Tetragonal Ru2Pb3 from first principles

This crystal was modelled from Ru2Sn3 (P-4c2) by replacing Sn by Pb.

Method
We optimised the atoms and lattice with plane-wave PBEsol in Quantum ESPRESSO, keeping the symmetry. For comparison we relaxed it with the machine-learned potential PET-MAD-S 1.6.

Computing times, on virtual CPUs of a shared server
Method | k-points | One run
PBEsol (Quantum ESPRESSO) | 5×5×3 | 5 min on 16 CPUs
r2SCAN (VASP) | 5×5×3 | not given
PET-MAD-S 1.6 | n/a | under 1 s on 1 CPU
One run is the wall time to compute the 20-atom cell from scratch, at fixed geometry with those k-points, plus any analysis of its bands, orbitals and charges, which differs between methods.

Spin-orbit coupling is left out of the properties listed below, though the crystal holds Pb.

Structure
The crystal is tetragonal (P-4c2). Its primitive cell in POSCAR format:
Ru2Pb3
1.0
6.3356 0 0
0 6.3356 0
0 0 10.2602
Ru Pb
8 12
Direct
0.5 0 0.1227
0 0.5 0.8773
0 0 0.5
0 0.5 0.3773
0.5 0 0.6227
0 0 0
0.5 0.5 0.25
0.5 0.5 0.75
0.2246 0.3396 0.0828
0.3396 0.2246 0.4172
0.3396 0.7754 0.9172
0.6604 0.2246 0.9172
0.2246 0.6604 0.5828
0.818 0.818 0.75
0.6604 0.7754 0.4172
0.182 0.818 0.25
0.818 0.182 0.25
0.7754 0.3396 0.5828
0.7754 0.6604 0.0828
0.182 0.182 0.75

Properties
Method | Band gap (eV) | Formation energy (eV/atom) | Volume per atom (Å³)
PBEsol | 0.18 | 0.288 | 20.59
PET-MAD-S 1.6 | n/a | 0.272 | 21.21

The PBEsol gap is so narrow that the bands may be crossed or inverted.

Stability
At 0 K, PET-MAD-S 1.6 finds a vibration that is very soft or unstable. In PBEsol it is unstable against its elements.